Crystal record: AuCuIn2Se4 (I-4)

This crystal was derived from AuCuIn2Te4 (I-4) by replacing Te by Se.

Method
We optimised the atoms and lattice with plane-wave r2SCAN in our DFT code, keeping the symmetry. For comparison we relaxed it with the hybrid HISS+SOC (our DFT code), PBEsol (our DFT code) and the machine-learned potential PET-OMAD-S.

Computing times, on virtual CPUs of a shared AMD EPYC server
Method | k-points | One run
r2SCAN (our DFT code) | 6×6×6 | 85 s on 1 CPU
PBEsol (our DFT code) | 6×6×6 | 61 s on 1 CPU
r2SCAN+D3(BJ) (our DFT code) | 6×6×6 | 52 s on 1 CPU
HISS+SOC (our DFT code) | 3×3×3 | 6.2 min on 8 CPUs
HSE06 (VASP) | 3×3×3 | not given
PET-OMAD-S | n/a | under 1 s on 1 CPU
One run is the wall time to compute the 8-atom cell from scratch, at fixed geometry with those k-points, plus any analysis of its bands, orbitals and charges, which differs between methods. Semilocal runs correct the energies, forces and stresses of HISS+SOC (our DFT code) and HSE06 (VASP) for a coarse k-mesh, and a single run's time leaves them out.

HISS is a doubly range-separated hybrid on PBE, with exact exchange only at middle range.

Structure
data_AuCuIn2Se4
_symmetry_space_group_name_H-M 'I-4'
_symmetry_Int_Tables_number 82
_cell_length_a 5.919
_cell_length_b 5.919
_cell_length_c 11.898
_cell_angle_alpha 90
_cell_angle_beta 90
_cell_angle_gamma 90
loop_
_atom_site_label
_atom_site_fract_x
_atom_site_fract_y
_atom_site_fract_z
Cu1 0 0 0
In1 0 0 0.5
In2 0 0.5 0.25
Se1 0.2656 0.2645 0.3814
Au1 0.5 0 0.25

In has 4 Se at 2.62 to 2.63 Å; Cu has 4 Se at 2.42 Å; Au has 4 Se at 2.61 Å.

Properties
Property | Method and value
Band gap (eV) | r2SCAN gives 0.00, HISS+SOC gives 0.79, PBEsol gives 0.00
Formation energy (eV/atom) | r2SCAN gives −0.467, PBEsol gives −0.329, PET-OMAD-S gives −0.320
Volume per atom (Å³) | r2SCAN gives 26.05, HISS+SOC gives 25.69, PBEsol gives 25.52, PET-OMAD-S gives 25.58
Bulk modulus (GPa) | PBEsol gives 62
Harmonic-mean electron mass (m_e) | HISS+SOC gives 0.077
Harmonic-mean hole mass (m_e) | HISS+SOC gives 0.18
Shear modulus (GPa) | PBEsol gives 16
Debye temperature from elasticity (K) | PBEsol gives 181

It has no band gap in r2SCAN.

Stability
At 0 K, r2SCAN finds a vibration that is very soft or unstable, though PBEsol finds no imaginary vibration at the zone centre.